Relaxed structures: MgCd3Zn4O8

In MgCd3Zn4O8, one O atom in 16 (site 8 of 8) was replaced by N or S. All runs used one cell of 32 atoms, in which the atoms and the lattice relaxed.

MgCd3Zn4O8 (Pm), relaxed in HSE06:
{"group": "Pm", "cell": {"a": 5.891, "b": 3.372, "c": 10.829, "beta": 90.11}, "sites": [["Cd", "1a", 0.164, 0, 0.4925], ["Cd", "1b", 0.3242, 0.5, 0.757], ["Cd", "1b", 0.6738, 0.5, 0.9989], ["Mg", "1b", 0.6685, 0.5, 0.4994], ["O", "1a", 0.1318, 0, 0.8258], ["O", "1a", 0.1738, 0, 0.2913], ["O", "1a", 0.8149, 0, 0.5575], ["O", "1a", 0.8507, 0, 0.0758], ["O", "1b", 0.3199, 0.5, 0.0601], ["O", "1b", 0.3568, 0.5, 0.5565], ["O", "1b", 0.6683, 0.5, 0.3122], ["O", "1b", 0.686, 0.5, 0.7972], ["Zn", "1a", 0.1604, 0, 0.0112], ["Zn", "1a", 0.8318, 0, 0.7429], ["Zn", "1a", 0.8342, 0, 0.2557], ["Zn", "1b", 0.341, 0.5, 0.2447]]}

MgCd3Zn4O8 (Pm), relaxed in PBEsol:
{"group": "Pm", "cell": {"a": 5.865, "b": 3.35, "c": 10.813, "beta": 90.33}, "sites": [["Cd", "1a", 0.3232, 0, 0.7569], ["Cd", "1a", 0.6717, 0, 0.9977], ["Cd", "1b", 0.1623, 0.5, 0.4913], ["Mg", "1a", 0.6697, 0, 0.4992], ["O", "1a", 0.3187, 0, 0.061], ["O", "1a", 0.357, 0, 0.557], ["O", "1a", 0.669, 0, 0.3117], ["O", "1a", 0.6869, 0, 0.7963], ["O", "1b", 0.1301, 0.5, 0.8277], ["O", "1b", 0.1746, 0.5, 0.2901], ["O", "1b", 0.8154, 0.5, 0.5588], ["O", "1b", 0.8512, 0.5, 0.0764], ["Zn", "1a", 0.343, 0, 0.2448], ["Zn", "1b", 0.1602, 0.5, 0.0117], ["Zn", "1b", 0.8326, 0.5, 0.7427], ["Zn", "1b", 0.8343, 0.5, 0.2555]]}

MgCd3Zn4O8 (Pm), relaxed in r2SCAN+D4:
{"group": "Pm", "cell": {"a": 5.867, "b": 3.346, "c": 10.778, "beta": 90.18}, "sites": [["Cd", "1a", 0.3215, 0, 0.758], ["Cd", "1a", 0.6745, 0, 0.9974], ["Cd", "1b", 0.1629, 0.5, 0.4914], ["Mg", "1a", 0.6687, 0, 0.4994], ["O", "1a", 0.3202, 0, 0.0602], ["O", "1a", 0.3579, 0, 0.5571], ["O", "1a", 0.6691, 0, 0.3124], ["O", "1a", 0.6855, 0, 0.7953], ["O", "1b", 0.1265, 0.5, 0.8282], ["O", "1b", 0.1756, 0.5, 0.2894], ["O", "1b", 0.8141, 0.5, 0.5574], ["O", "1b", 0.8521, 0.5, 0.0773], ["Zn", "1a", 0.3443, 0, 0.2444], ["Zn", "1b", 0.1607, 0.5, 0.0126], ["Zn", "1b", 0.8311, 0.5, 0.7419], ["Zn", "1b", 0.8351, 0.5, 0.2565]]}

N substituting for O (site 8 of 8) in MgCd3Zn4O8 (Pm), 1 in 16, spin-polarized, relaxed in HSE06:
32
Lattice="0 -6.7721 0 5.9145 -3.3861 -0.0485 -0.0908 3.3861 10.7601" pbc="T T T"
O 5.11 -8.465 1.851
O 5.129 -5.079 1.866
O 1.846 -6.761 2.152
O 1.846 -3.397 2.152
Cd 3.978 -6.768 2.578
Cd 3.978 -3.39 2.578
Zn 1.01 -1.693 2.728
Zn 0.979 -5.079 2.754
O 1.149 -1.693 4.734
O 3.815 -6.742 4.768
O 1.073 -5.079 4.756
O 3.815 -3.416 4.768
Cd 5.024 -5.079 5.387
Mg 1.965 -3.404 5.375
Cd 4.928 -1.693 5.436
Mg 1.965 0.018 5.375
O 1.872 -3.387 7.391
O 1.872 0.001 7.391
N 4.755 -5.079 7.613
O 4.791 -1.693 7.606
Zn 0.894 -1.693 7.926
Zn 0.888 1.693 8.001
Zn 3.817 -3.388 8.1
Zn 3.817 0.002 8.1
O 0.715 -1.693 9.881
O 0.771 1.693 9.954
O 3.903 -3.369 10.121
O 3.903 -0.017 10.121
Zn 4.824 -5.079 10.607
Zn 4.863 -1.693 10.615
Cd 1.804 -3.362 10.719
Cd 1.804 -0.024 10.719

N substituting for O (site 8 of 8) in MgCd3Zn4O8 (Pm), 1 in 16, spin-polarized, relaxed in PBEsol:
32
Lattice="0 -6.7142 0 5.8708 -3.3571 -0.0535 -0.099 3.3571 10.7773" pbc="T T T"
O 5.082 -8.393 1.822
O 5.099 -5.036 1.822
O 1.826 -6.703 2.162
O 1.826 -3.368 2.162
Cd 3.957 -6.706 2.586
Cd 3.957 -3.365 2.586
Zn 0.988 -1.679 2.741
Zn 0.964 -5.036 2.768
O 1.109 -1.679 4.72
O 3.773 -6.689 4.755
O 1.052 -5.036 4.751
O 3.773 -3.382 4.755
Mg 1.928 -3.367 5.386
Mg 1.928 0.01 5.386
Cd 4.963 -5.036 5.451
Cd 4.886 -1.679 5.46
O 1.858 -3.352 7.412
O 1.858 -0.005 7.412
N 4.737 -5.036 7.617
O 4.748 -1.679 7.63
Zn 0.848 -1.679 7.958
Zn 0.881 1.679 8.009
Zn 3.792 -3.386 8.1
Zn 3.792 0.029 8.1
O 0.711 -1.679 9.903
O 0.762 1.679 9.953
O 3.874 -3.342 10.109
O 3.874 -0.015 10.109
Zn 4.783 -5.036 10.618
Zn 4.822 -1.679 10.609
Cd 1.798 -3.339 10.758
Cd 1.798 -0.018 10.758

N substituting for O (site 8 of 8) in MgCd3Zn4O8 (Pm), 1 in 16, spin-polarized, relaxed in r2SCAN:
32
Lattice="0 -6.7404 0 5.9017 -3.3702 -0.0531 -0.099 3.3702 10.7467" pbc="T T T"
O 5.121 -8.426 1.824
O 5.141 -5.055 1.833
O 1.84 -6.728 2.161
O 1.84 -3.383 2.161
Cd 3.979 -6.734 2.566
Cd 3.979 -3.377 2.566
Zn 1.011 -1.685 2.73
Zn 0.977 -5.055 2.76
O 1.07 -5.055 4.749
O 1.148 -1.685 4.72
O 3.797 -6.71 4.754
O 3.797 -3.401 4.754
Cd 5.014 -5.055 5.396
Mg 1.955 -3.386 5.369
Cd 4.918 -1.685 5.439
Mg 1.955 0.016 5.369
O 1.86 -3.369 7.385
O 1.86 -0.001 7.385
N 4.739 -5.055 7.604
O 4.764 -1.685 7.614
Zn 0.863 -1.685 7.914
Zn 0.876 1.685 7.984
Zn 3.798 -3.384 8.087
Zn 3.798 0.014 8.087
O 0.69 -1.685 9.856
O 0.756 1.685 9.926
O 3.886 -3.353 10.102
O 3.886 -0.017 10.102
Zn 4.798 -5.055 10.584
Zn 4.845 -1.685 10.583
Cd 1.789 -3.344 10.715
Cd 1.789 -0.027 10.715

N substituting for O (site 8 of 8) in MgCd3Zn4O8 (Pm), 1 in 16, spin-polarized, relaxed in r2SCAN+D4:
32
Lattice="0 -6.7207 0 5.8866 -3.3604 -0.0529 -0.0987 3.3604 10.7067" pbc="T T T"
O 5.113 -8.401 1.815
O 5.134 -5.041 1.824
O 1.838 -6.707 2.157
O 1.838 -3.374 2.157
Cd 3.973 -6.714 2.553
Cd 3.973 -3.367 2.553
Zn 1.012 -1.68 2.721
Zn 0.977 -5.041 2.753
O 3.788 -6.689 4.735
O 1.069 -5.041 4.735
O 3.788 -3.392 4.735
O 1.15 -1.68 4.705
Mg 1.952 -3.377 5.349
Mg 1.952 0.017 5.349
Cd 5.005 -5.041 5.377
Cd 4.905 -1.68 5.419
O 1.855 -3.359 7.358
O 1.855 -0.001 7.358
N 4.725 -5.041 7.577
O 4.75 -1.68 7.589
Zn 0.857 -1.68 7.881
Zn 0.873 1.68 7.95
Zn 3.785 -3.375 8.056
Zn 3.785 0.015 8.056
O 0.685 -1.68 9.817
O 0.754 1.68 9.888
O 3.871 -3.342 10.066
O 3.871 -0.018 10.066
Zn 4.782 -5.041 10.542
Zn 4.832 -1.68 10.539
Cd 1.78 -3.332 10.677
Cd 1.78 -0.028 10.677

S substituting for O (site 8 of 8) in MgCd3Zn4O8 (Pm), 1 in 16, relaxed in HSE06:
32
Lattice="0 -6.8375 0 5.9699 -3.4187 0.0076 0.0134 3.4187 10.8685" pbc="T T T"
Cd 1.921 -6.851 0.036
Cd 1.921 -3.405 0.036
O 5.215 -8.547 1.877
O 5.194 -5.128 1.973
O 1.866 -6.829 2.213
O 1.866 -3.427 2.213
Cd 4.021 -6.873 2.572
Cd 4.021 -3.383 2.572
Zn 1.005 -5.128 2.813
Zn 1.044 -1.709 2.788
O 3.828 -6.888 4.747
O 3.828 -3.368 4.747
O 1.107 -5.128 4.839
O 1.159 -1.709 4.781
Cd 4.989 -5.128 5.181
Mg 1.998 -3.416 5.436
Mg 1.998 -0.002 5.436
Cd 4.977 -1.709 5.528
O 2.004 -3.416 7.502
O 2.004 -0.003 7.502
S 4.934 -5.128 7.624
O 4.939 -1.709 7.73
Zn 1.172 -1.709 8.129
Zn 0.994 1.709 8.109
Zn 3.854 -3.264 8.311
Zn 3.854 -0.154 8.311
O 0.944 -1.709 10.088
O 0.886 1.709 10.068
O 4.063 -3.39 10.313
O 4.063 -0.029 10.313
Zn 5.043 -5.128 10.73
Zn 5.039 -1.709 10.833

S substituting for O (site 8 of 8) in MgCd3Zn4O8 (Pm), 1 in 16, relaxed in PBEsol:
32
Lattice="0 -6.7944 0 5.9412 -3.3972 0.0036 0.0061 3.3972 10.8415" pbc="T T T"
Cd 1.919 -6.81 0.048
Cd 1.919 -3.382 0.048
O 5.206 -8.493 1.847
O 5.179 -5.096 1.948
O 1.849 -6.784 2.222
O 1.849 -3.408 2.222
Cd 4.004 -6.834 2.556
Cd 4.004 -3.358 2.556
Zn 0.993 -5.096 2.814
Zn 1.034 -1.699 2.785
O 3.804 -6.851 4.726
O 3.804 -3.341 4.726
O 1.094 -5.096 4.819
O 1.148 -1.699 4.764
Cd 4.961 -5.096 5.165
Mg 1.977 -3.396 5.425
Mg 1.977 -0.002 5.425
Cd 4.954 -1.699 5.524
O 1.986 -3.4 7.485
O 1.986 0.003 7.485
S 4.904 -5.096 7.603
O 4.911 -1.699 7.721
Zn 1.159 -1.699 8.108
Zn 0.985 1.699 8.087
Zn 3.822 -3.248 8.29
Zn 3.822 -0.149 8.29
O 0.872 1.699 10.035
O 0.932 -1.699 10.054
O 4.044 -3.372 10.279
O 4.044 -0.025 10.279
Zn 5.014 -5.096 10.691
Zn 5.008 -1.699 10.798

S substituting for O (site 8 of 8) in MgCd3Zn4O8 (Pm), 1 in 16, relaxed in r2SCAN:
32
Lattice="0 -6.811 0 5.9633 -3.4055 0.0111 0.0197 3.4055 10.8362" pbc="T T T"
Cd 1.912 -6.826 0.047
Cd 1.912 -3.39 0.047
O 5.243 -8.514 1.855
O 5.215 -5.108 1.959
O 1.862 -6.8 2.227
O 1.862 -3.416 2.227
Cd 4.025 -6.852 2.548
Cd 4.025 -3.365 2.548
Zn 1.007 -5.108 2.82
Zn 1.052 -1.703 2.789
O 3.819 -6.868 4.727
O 3.819 -3.349 4.727
O 1.112 -5.108 4.831
O 1.169 -1.703 4.774
Cd 4.988 -5.108 5.145
Mg 1.999 -3.404 5.424
Mg 1.999 -0.002 5.424
Cd 4.976 -1.703 5.527
O 2.003 -3.407 7.483
O 2.003 0.001 7.483
S 4.926 -5.108 7.601
O 4.932 -1.703 7.733
Zn 1.168 -1.703 8.096
Zn 0.993 1.703 8.076
Zn 3.842 -3.255 8.297
Zn 3.842 -0.15 8.297
O 0.943 -1.703 10.044
O 0.881 1.703 10.025
O 4.067 -3.38 10.292
O 4.067 -0.026 10.292
Zn 5.046 -5.108 10.69
Zn 5.039 -1.703 10.797

S substituting for O (site 8 of 8) in MgCd3Zn4O8 (Pm), 1 in 16, relaxed in r2SCAN+D4:
32
Lattice="0 -6.7914 0 5.9475 -3.3957 0.0136 0.0244 3.3957 10.7931" pbc="T T T"
Cd 1.902 -6.807 0.05
Cd 1.902 -3.38 0.05
O 5.239 -8.489 1.846
O 5.209 -5.094 1.954
O 1.861 -6.78 2.225
O 1.861 -3.407 2.225
Cd 4.019 -6.833 2.533
Cd 4.019 -3.354 2.533
Zn 1.008 -5.094 2.814
Zn 1.054 -1.698 2.783
O 3.811 -6.85 4.707
O 3.811 -3.337 4.707
O 1.113 -5.094 4.818
O 1.17 -1.698 4.762
Cd 4.977 -5.094 5.121
Mg 1.997 -3.394 5.404
Mg 1.997 -0.001 5.404
Cd 4.966 -1.698 5.51
O 2 -3.398 7.452
O 2 0.003 7.452
S 4.913 -5.094 7.572
O 4.92 -1.698 7.709
Zn 0.993 1.698 8.039
Zn 1.167 -1.698 8.057
Zn 3.83 -3.246 8.268
Zn 3.83 -0.15 8.268
O 0.945 -1.698 10
O 0.882 1.698 9.983
O 4.057 -3.37 10.259
O 4.057 -0.026 10.259
Zn 5.037 -5.094 10.644
Zn 5.029 -1.698 10.755
